MgCd2ZnO4 (Pm)

The starting structure is that of ZnO (P6_3mc), with 1/2 of the Zn replaced by Cd and 1/4 of the Zn replaced by Mg in one ordered arrangement.

Structure relaxed by PBEsol in the program VASP. Also run on that structure: the hybrid HSE06@PBE (GPAW) and rSCAN (GPAW). Relaxed separately: the machine-learned potential MACE-MPA-0.

Computing times, on virtual CPUs of a shared server
Method | k-points | One run
PBEsol (VASP) | 5×8×4 | not given
rSCAN (GPAW) | 5×8×4 | 4.8 min on 6 CPUs
HSE06@PBE (GPAW) | 3×4×2 | 2.6 min on 2 CPUs
MACE-MPA-0 | n/a | under 1 s on 1 CPU
One run is the wall time to compute the 8-atom cell from scratch, at fixed geometry with those k-points, plus any analysis of its bands, orbitals and charges, which differs between methods.

data_MgCd2ZnO4
_symmetry_space_group_name_H-M 'Pm'
_symmetry_Int_Tables_number 6
_cell_length_a 5.275
_cell_length_b 3.409
_cell_length_c 6.13
_cell_angle_alpha 90
_cell_angle_beta 90.04
_cell_angle_gamma 90
loop_
_atom_site_label
_atom_site_fract_x
_atom_site_fract_y
_atom_site_fract_z
O1 0.8715 0 0.3056
O2 0.3739 0.5 0.1946
O3 0.9073 0.5 0.8621
O4 0.409 0 0.6377
Mg1 0.494 0 0.327
Zn1 0.9972 0.5 0.172
Cd1 0.483 0.5 0.8508
Cd2 0.9855 0 0.6501

Mg has 4 O at 1.96 to 2.00 Å; Zn has 4 O at 1.96 to 2.00 Å; Cd has 4 O at 2.18 to 2.24 Å.

Band gap (eV): PBEsol gives 0.49, HSE06@PBE gives 2.00, rSCAN gives 0.96
Formation energy (eV/atom): PBEsol gives −1.547, MACE-MPA-0 gives −1.641
Volume per atom (Å³): PBEsol gives 13.78, MACE-MPA-0 gives 14.38
Bulk modulus (GPa): PBEsol gives 109, MACE-MPA-0 gives 97
Harmonic-mean electron mass (m_e): PBEsol gives 0.136
Harmonic-mean hole mass (m_e): PBEsol gives 0.36

In PBEsol the gap is direct; the valence edge is mainly O p; the conduction edge is mainly Cd s and O s. Local-orbital PW91 in the program SIESTA has no result, as it relaxes the parent to another structure.

At 0 K, PBEsol finds no imaginary vibration at the zone centre.